Crystal record: InAl2PBi2 (P3m1)

InAl2PBi2 was derived from InAl2PSb2 (P3m1; itself made from AlSb by substitution) by replacing Sb by Bi.

Structure relaxed by r2SCAN in our DFT code. Relaxed separately: PBEsol (our DFT code).

Computing times, on virtual CPUs of a shared AMD EPYC server
Method | k-points | One run
r2SCAN (our DFT code) | 9×9×3 | 38 s on 1 CPU
PBEsol (our DFT code) | 9×9×3 | 22 s on 1 CPU
MGGAC (VASP) | 9×9×3 | not given
r2SCAN+D4 (VASP) | 9×9×3 | not given
HSE06 (our DFT code) | 9×9×3 | 87 s on 4 CPUs
One run is the wall time to compute the 6-atom cell from scratch, at fixed geometry with those k-points, plus any analysis of its bands, orbitals and charges, which differs between methods.

The formation energy's elemental references include orthorhombic P. For the thermal conductivity, force constants were fitted to randomly displaced supercells, with k-meshes of their own, for the phonons' Boltzmann equation with three-phonon, four-phonon and isotope scattering. The crystal is perfect, ordered and at its 0 K volume, and conduction and scattering by electrons are left out. With r2SCAN or PBEsol, half of about 90 measured crystals came within a fifth and nine in ten within a factor of 2, not counting the softest and most anharmonic, for which no value is given. Where a gap was too narrow for Born charges, long-range dipole forces are left out, which in tests changed a value by up to about 10%. Where vibrations are sensitive to thermal motion, as here, PBEsol has typically come out a sixth too low. A random alloy can conduct several times less than an ordered one, and tens of times less if its masses differ widely. A learned potential lacks long-range dipole forces, and is typically 10 to 25% from DFT.

The crystal is trigonal (P3m1). Its primitive cell in POSCAR format:
InAl2PBi2
1.0
4.3609 0 0
-2.1805 3.7767 0
0 0 10.8758
Al P In Bi
2 1 1 2
Direct
0.6667 0.3333 0.3391
0.3333 0.6667 0.6828
0 0 0.7372
0 0 0.9732
0.6667 0.3333 0.0881
0.3333 0.6667 0.4296

Method | Formation energy (eV/atom) | Volume per atom (Å³) | Mean lattice thermal conductivity at 300 K (W/(m K)) | Bulk modulus (GPa)
r2SCAN | −0.070 | 29.85 | 3.08 | n/a
PBEsol | 0.048 | 29.53 | n/a | 48

It has no band gap in r2SCAN. It has none in HSE06 either. The machine-learned potential PET-MAD-S 1.6 disagrees on the mean lattice thermal conductivity at 300 K, giving 5.45 W/(m K).

At 0 K, r2SCAN finds no imaginary vibration at the zone centre, though PBEsol finds a vibration that is very soft or unstable.